Crystal record: In3Ga2AlSb6 (P-4m2)

In3Ga2AlSb6 was derived from In3Ga2AlAs6 (P-4m2; itself made from InGaAs2 by substitution) by replacing As by Sb.

Method
We optimised the atoms and lattice with plane-wave r2SCAN in our DFT code, keeping the symmetry. We then ran the hybrid HSE06 (VASP) on the result.

Computing times, on virtual CPUs of a shared AMD EPYC server
Method | k-points | One run
r2SCAN (our DFT code) | 5×5×1 | 37 s on 1 CPU
TPSS (VASP) | 5×5×1 | not given
HISS (our DFT code) | 3×3×1 | 67 s on 1 CPU
HSE06 (VASP) | 3×3×1 | not given
One run is the wall time to compute the 12-atom cell from scratch, at fixed geometry with those k-points, plus any analysis of its bands, orbitals and charges, which differs between methods.

Spin-orbit coupling is left out of the properties listed below, though the crystal holds Sb. For the thermal conductivity, force constants were fitted to randomly displaced supercells, with k-meshes of their own, for the phonons' Boltzmann equation with three-phonon, four-phonon and isotope scattering. The crystal is perfect, ordered and at its 0 K volume, and conduction and scattering by electrons are left out. With r2SCAN or PBEsol, half of about 90 measured crystals came within a fifth and nine in ten within a factor of 2, not counting the softest and most anharmonic, for which no value is given. Where a gap was too narrow for Born charges, long-range dipole forces are left out, which in tests changed a value by up to about 10%. A random alloy can conduct several times less than an ordered one, and tens of times less if its masses differ widely. A learned potential lacks long-range dipole forces, and is typically 10 to 25% from DFT.

Structure
The crystal is tetragonal (P-4m2). Its primitive cell in extended XYZ format, in Å:
12
Lattice="4.4939 0 0 0 4.4939 0 0 0 19.0193" pbc="T T T"
Al 2.247 2.247 0
Ga 2.247 2.247 12.676
Ga 2.247 2.247 6.343
Sb 2.247 0 17.54
Sb 0 2.247 14.15
Sb 2.247 0 4.87
Sb 0 2.247 1.479
Sb 2.247 0 11.203
Sb 0 2.247 7.816
In 0 0 15.841
In 0 0 3.178
In 0 0 9.51

Properties
Property | Method and value
Band gap (eV) | r2SCAN gives 0.30, HSE06 gives 0.63
Formation energy (eV/atom) | r2SCAN gives −0.221
Volume per atom (Å³) | r2SCAN gives 32.01
Mean lattice thermal conductivity at 300 K (W/(m K)) | r2SCAN gives 13.4

In r2SCAN the valence edge is mainly Sb p; the conduction edge is mainly Sb s and Ga s. The machine-learned potential PET-OMat-S disagrees on the mean lattice thermal conductivity at 300 K, giving 8.9 W/(m K). Local-orbital LDA in the program CP2K disagrees on the band gap, giving 0.00 eV. mBEEF in the program VASP has no result, as its relaxation didn't settle in 14 steps.

Stability
At 0 K, r2SCAN finds no imaginary vibration at the zone centre.